Crystal record: YSc3Rh4Te4 (P-43m)

This crystal was built from ScRhTe (F-43m) by replacing 25% of the Sc by Y in an ordered pattern.

Method
We optimised the atoms and lattice with plane-wave HSE06 in VASP, keeping the symmetry. We then ran G0W0@HSE06 (VASP) on the result.

Computing times, on virtual CPUs of a shared Intel Xeon server
Method | k-points | One run
HSE06 (VASP) | 3×3×3 | 7.4 min on 16 CPUs
r2SCAN (VASP) | 4×4×4 | 4.4 min on 1 CPU
SCAN (VASP) | 4×4×4 | 10 min on 1 CPU
mBEEF (VASP) | 4×4×4 | 2.8 min on 2 CPUs
HSEsol (VASP) | 2×2×2 | 6.8 min on 4 CPUs
G0W0@HSE06 (VASP) | 2×2×2 | 28 min on 16 CPUs
evGW0@r2SCAN (VASP) | 2×2×2 | 13 min on 16 CPUs
One run is the wall time to compute the 12-atom cell from scratch, at fixed geometry with those k-points, plus any analysis of its bands, orbitals and charges, which differs between methods. Semilocal runs correct the energies, forces and stresses of HSE06 (VASP) for a coarse k-mesh, and a single run's time leaves them out.

The G0W0@HSE06 gap is rough, as its basis and k-mesh aren't fully converged. Spin-orbit coupling is left out of the properties listed below, though the crystal holds Te. The HSE06 k-mesh is coarse, which can put its gap about 0.05 eV off.

Structure
The crystal is cubic (P-43m). Its primitive cell in JSON:
{"lattice_angstrom": [[0.0, 0.0, 6.312], [6.312, 0.0, 0.0], [0.0, 6.312, 0.0]], "species": ["Y", "Sc", "Sc", "Sc", "Rh", "Rh", "Rh", "Rh", "Te", "Te", "Te", "Te"], "fractional": [[0.0, 0.0, 0.0], [0.0, 0.5, 0.5], [0.5, 0.0, 0.5], [0.5, 0.5, 0.0], [0.7449, 0.7449, 0.7449], [0.7449, 0.2551, 0.2551], [0.2551, 0.7449, 0.2551], [0.2551, 0.2551, 0.7449], [0.5, 0.5, 0.5], [0.5, 0.0, 0.0], [0.0, 0.5, 0.0], [0.0, 0.0, 0.5]]}

Stability
At 0 K, PBEsol in the program VASP finds no imaginary vibration at the zone centre. Its HSE06 energy of mixing from ScRhTe and YRhTe in the F-43m structure is +8 meV/atom.

Properties
Band gap (eV): HSE06 gives 1.03, G0W0@HSE06 gives 0.84
Formation energy (eV/atom): HSE06 gives −1.380
Volume per atom (Å³): HSE06 gives 20.96

In HSE06 the gap is direct in this ordered cell; the conduction edge is mainly Te s, Sc s and Rh s. The self-consistent evGW0@r2SCAN in the program VASP gives a band gap of 0.69 eV. SCAN in the program VASP disagrees on the band gap, giving 0.41 eV. PBEsol in the program Quantum ESPRESSO disagrees on the band gap, giving 0.48 eV.